Relaxed structures: In2AlAsSb2

Films of In2AlAsSb2 with (100) faces were cut to different thicknesses. Each has the bulk's composition, and bare surfaces. Indices refer to the conventional cell of the ordered crystal (I-4m2). The in-plane lattice was held at the bulk's, and all atoms relaxed.

In2AlAsSb2 (I-4m2), relaxed in HSE06:
{"group": "I-4m2", "cell": {"a": 4.435, "c": 18.821}, "sites": [["Al", "2b", 0, 0, 0.5], ["As", "2c", 0, 0.5, 0.25], ["In", "4e", 0, 0, 0.1708], ["Sb", "4f", 0, 0.5, 0.5797]]}

The (100) surface of In2AlAsSb2 (I-4m2), 4.4 Å film, relaxed in HSE06:
12
Lattice="4.432 0 0 0 18.8673 0 0 0 15.2119" pbc="T T F"
Sb 0 11.097 5.694
Sb 0 17.847 6.414
As 0 4.802 6.624
In 2.216 12.3 6.881
In 2.216 5.975 7.467
Al 0 9.298 7.594
Al 2.216 18.732 7.618
In 0 15.409 7.745
In 0 2.866 8.331
As 2.216 14.236 8.588
Sb 2.216 8.413 8.798
Sb 2.216 1.663 9.518

The (100) surface of In2AlAsSb2 (I-4m2), 4.4 Å film, relaxed in PBEsol:
12
Lattice="4.4238 0 0 0 18.7332 0 0 0 15.2119" pbc="T T F"
Sb 0 11.023 5.668
Sb 0 17.738 6.405
As 0 4.768 6.626
In 2.212 12.198 6.882
In 2.212 5.927 7.493
Al 0 9.228 7.576
Al 2.212 18.595 7.635
In 0 15.294 7.719
In 0 2.831 8.33
As 2.212 14.135 8.585
Sb 2.212 8.372 8.807
Sb 2.212 1.656 9.544

The (100) surface of In2AlAsSb2 (I-4m2), 4.4 Å film, relaxed in r2SCAN:
12
Lattice="4.4398 0 0 0 18.8347 0 0 0 15.2119" pbc="T T F"
Sb 0 11.079 5.684
Sb 0 17.823 6.417
As 0 4.792 6.625
In 2.22 12.277 6.875
In 2.22 5.959 7.472
Al 0 9.283 7.59
Al 2.22 18.701 7.622
In 0 15.376 7.74
In 0 2.859 8.337
As 2.22 14.209 8.586
Sb 2.22 8.406 8.795
Sb 2.22 1.662 9.528

The (100) surface of In2AlAsSb2 (I-4m2), 4.4 Å film, relaxed in r2SCAN+rVV10:
12
Lattice="4.4217 0 0 0 18.7484 0 0 0 15.2119" pbc="T T F"
Sb 0 11.038 5.692
Sb 0 17.735 6.412
As 0 4.769 6.593
In 2.211 12.221 6.901
In 2.211 5.93 7.456
Al 0 9.239 7.591
Al 2.211 18.614 7.621
In 0 15.304 7.755
In 0 2.847 8.311
As 2.211 14.144 8.618
Sb 2.211 8.36 8.8
Sb 2.211 1.664 9.52

The (100) surface of In2AlAsSb2 (I-4m2), 6.6 Å film, relaxed in HSE06:
18
Lattice="4.432 0 0 0 18.8673 0 0 0 17.4238" pbc="T T F"
Sb 0 17.319 6.17
As 0 4.672 6.307
Sb 0 10.926 6.256
In 2.216 6.001 6.886
Al 2.216 18.588 6.931
In 2.216 12.441 6.962
Sb 2.216 1.697 8.712
In 0 3.475 8.712
Sb 2.216 8.18 8.712
Al 0 9.756 8.712
As 2.216 14.42 8.712
In 0 15.968 8.712
In 2.216 6.001 10.538
In 2.216 12.441 10.462
Al 2.216 18.588 10.493
As 0 4.672 11.117
Sb 0 10.926 11.168
Sb 0 17.319 11.254

The (100) surface of In2AlAsSb2 (I-4m2), 6.6 Å film, relaxed in PBEsol:
18
Lattice="4.4238 0 0 0 18.7332 0 0 0 17.4238" pbc="T T F"
Sb 0 10.841 6.247
Sb 0 17.179 6.165
As 0 4.629 6.301
In 2.212 5.95 6.906
In 2.212 12.344 6.981
Al 2.212 18.44 6.955
Sb 2.212 1.704 8.712
In 0 3.481 8.712
Sb 2.212 8.138 8.712
Al 0 9.717 8.712
As 2.212 14.331 8.712
In 0 15.876 8.712
In 2.212 12.344 10.443
In 2.212 5.95 10.518
Al 2.212 18.44 10.469
As 0 4.629 11.122
Sb 0 10.841 11.177
Sb 0 17.179 11.259

The (100) surface of In2AlAsSb2 (I-4m2), 6.6 Å film, relaxed in r2SCAN:
18
Lattice="4.4398 0 0 0 18.8347 0 0 0 17.4238" pbc="T T F"
Sb 0 17.287 6.159
As 0 4.656 6.303
Sb 0 10.91 6.25
In 2.22 5.983 6.882
Al 2.22 18.555 6.918
In 2.22 12.425 6.959
Sb 2.22 1.688 8.712
In 0 3.47 8.712
Sb 2.22 8.168 8.712
Al 0 9.744 8.712
As 2.22 14.403 8.712
In 0 15.949 8.712
In 2.22 5.983 10.542
In 2.22 12.425 10.464
Al 2.22 18.555 10.506
As 0 4.656 11.121
Sb 0 10.91 11.173
Sb 0 17.287 11.265

The (100) surface of In2AlAsSb2 (I-4m2), 6.6 Å film, relaxed in r2SCAN+rVV10:
18
Lattice="4.4217 0 0 0 18.7484 0 0 0 17.4238" pbc="T T F"
Sb 0 10.857 6.25
Sb 0 17.198 6.157
As 0 4.629 6.303
In 2.211 5.956 6.886
Al 2.211 18.469 6.918
In 2.211 12.373 6.963
Sb 2.211 1.682 8.712
In 0 3.462 8.712
Sb 2.211 8.132 8.712
Al 0 9.707 8.712
As 2.211 14.342 8.712
In 0 15.884 8.712
In 2.211 5.956 10.538
In 2.211 12.373 10.461
Al 2.211 18.469 10.506
As 0 4.629 11.121
Sb 0 10.857 11.174
Sb 0 17.198 11.267

The (100) surface of In2AlAsSb2 (I-4m2), 8.8 Å film, relaxed in HSE06:
24
Lattice="4.432 0 0 0 18.8673 0 0 0 19.6357" pbc="T T F"
As 0 4.568 6.233
Sb 0 11.069 6.175
Sb 0 17.308 6.23
In 2.216 5.857 6.897
Al 2.216 18.508 7.105
In 2.216 12.432 7.159
Al 0 9.629 8.428
In 0 3.322 8.572
Sb 2.216 8.098 8.583
In 0 15.879 8.695
Sb 2.216 1.597 8.883
As 2.216 14.371 8.903
As 0 4.937 10.733
Sb 0 11.031 10.752
In 2.216 6.445 10.94
In 2.216 12.755 11.064
Sb 0 17.531 11.052
Al 2.216 0.196 11.208
In 0 2.999 12.477
Al 0 9.075 12.53
In 0 15.291 12.739
Sb 2.216 7.874 13.406
As 2.216 14.001 13.403
Sb 2.216 1.635 13.461

The (100) surface of In2AlAsSb2 (I-4m2), 8.8 Å film, relaxed in PBEsol:
24
Lattice="4.4238 0 0 0 18.7332 0 0 0 19.6357" pbc="T T F"
As 0 4.506 6.234
Sb 0 11.017 6.154
Sb 0 17.167 6.233
In 2.212 5.785 6.921
Al 2.212 18.355 7.137
In 2.212 12.348 7.185
Al 0 9.578 8.401
In 0 3.298 8.583
Sb 2.212 8.051 8.567
In 0 15.787 8.714
Sb 2.212 1.586 8.907
As 2.212 14.288 8.919
As 0 4.922 10.716
Sb 0 10.952 10.729
In 2.212 6.421 10.922
In 2.212 12.665 11.053
Sb 0 17.417 11.069
Al 2.212 0.211 11.235
In 0 2.981 12.45
Al 0 8.988 12.499
In 0 15.152 12.714
Sb 2.212 7.801 13.402
As 2.212 13.873 13.402
Sb 2.212 1.65 13.482

The (100) surface of In2AlAsSb2 (I-4m2), 8.8 Å film, relaxed in r2SCAN:
24
Lattice="4.4398 0 0 0 18.8347 0 0 0 19.6357" pbc="T T F"
As 0 4.542 6.225
Sb 0 11.065 6.164
Sb 0 17.27 6.226
In 2.22 5.829 6.884
Al 2.22 18.474 7.091
In 2.22 12.426 7.153
Al 0 9.618 8.417
In 0 3.313 8.574
Sb 2.22 8.087 8.561
In 0 15.861 8.708
Sb 2.22 1.587 8.88
As 2.22 14.354 8.909
As 0 4.937 10.727
Sb 0 11.005 10.755
In 2.22 6.443 10.928
In 2.22 12.731 11.062
Sb 0 17.504 11.075
Al 2.22 0.201 11.219
In 0 3.008 12.483
Al 0 9.056 12.545
In 0 15.247 12.751
Sb 2.22 7.852 13.41
As 2.22 13.959 13.41
Sb 2.22 1.648 13.472

The (100) surface of In2AlAsSb2 (I-4m2), 8.8 Å film, relaxed in r2SCAN+rVV10:
24
Lattice="4.4217 0 0 0 18.7484 0 0 0 19.6357" pbc="T T F"
As 0 4.513 6.225
Sb 0 11.019 6.164
Sb 0 17.181 6.224
In 2.211 5.798 6.896
Al 2.211 18.386 7.095
In 2.211 12.372 7.166
Al 0 9.578 8.414
In 0 3.3 8.573
Sb 2.211 8.05 8.566
In 0 15.794 8.71
Sb 2.211 1.579 8.887
As 2.211 14.294 8.919
As 0 4.92 10.717
Sb 0 10.954 10.749
In 2.211 6.419 10.926
In 2.211 12.675 11.062
Sb 0 17.425 11.07
Al 2.211 0.204 11.222
In 0 2.997 12.47
Al 0 9.012 12.541
In 0 15.172 12.74
Sb 2.211 7.807 13.412
As 2.211 13.887 13.411
Sb 2.211 1.645 13.472
